Computed properties of Hf3P4 (I-43d)

Hf3P4 was derived from Hf3N4 (I-43d) by replacing N by P.

VASP relaxed the cell in r2SCAN, with PBE PAW potentials (P, Hf_pv), a 520 eV cutoff, Gaussian smearing of 0.1 eV. A copy was also relaxed with PBEsol (GPAW) and the machine-learned potential PET-OMat-S.

Computing times, on virtual CPUs of a shared server
Method | k-points | One run
r2SCAN (VASP) | 7×7×7 | not given
r2SCAN (GPAW) | 7×7×7 | 28 min on 8 CPUs
PBEsol (GPAW) | 7×7×7 | 4.8 min on 6 CPUs
MS2 (VASP) | 7×7×7 | not given
PET-OMat-S | n/a | under 1 s on 1 CPU
One run is the wall time to compute the 14-atom cell from scratch, at fixed geometry with those k-points, plus any analysis of its bands, orbitals and charges, which differs between methods.

The formation energy's elemental references include orthorhombic P. The density of states is a broadened average over interpolated bands, and can be 20% or more from the value at the Fermi level itself.

Property | r2SCAN | PBEsol | PET-OMat-S
Formation energy (eV/atom) | −1.106 | −1.097 | −0.998
Volume per atom (Å³) | 17.03 | 16.66 | 17.18
Bulk modulus (GPa) | n/a | n/a | 131
Density of states within 0.4 eV of E_F (states/eV per atom) | 0.14 | 0.19 | n/a

It has no band gap in r2SCAN, and the states at the Fermi level are mainly Hf d and P p.

At 0 K, PET-OMat-S finds no imaginary vibration at the zone centre.

data_Hf3P4
_symmetry_space_group_name_H-M 'I-43d'
_symmetry_Int_Tables_number 220
_cell_length_a 7.812
_cell_length_b 7.812
_cell_length_c 7.812
_cell_angle_alpha 90
_cell_angle_beta 90
_cell_angle_gamma 90
loop_
_atom_site_label
_atom_site_fract_x
_atom_site_fract_y
_atom_site_fract_z
P1 0.0777 0.0777 0.0777
Hf1 0 0.25 0.375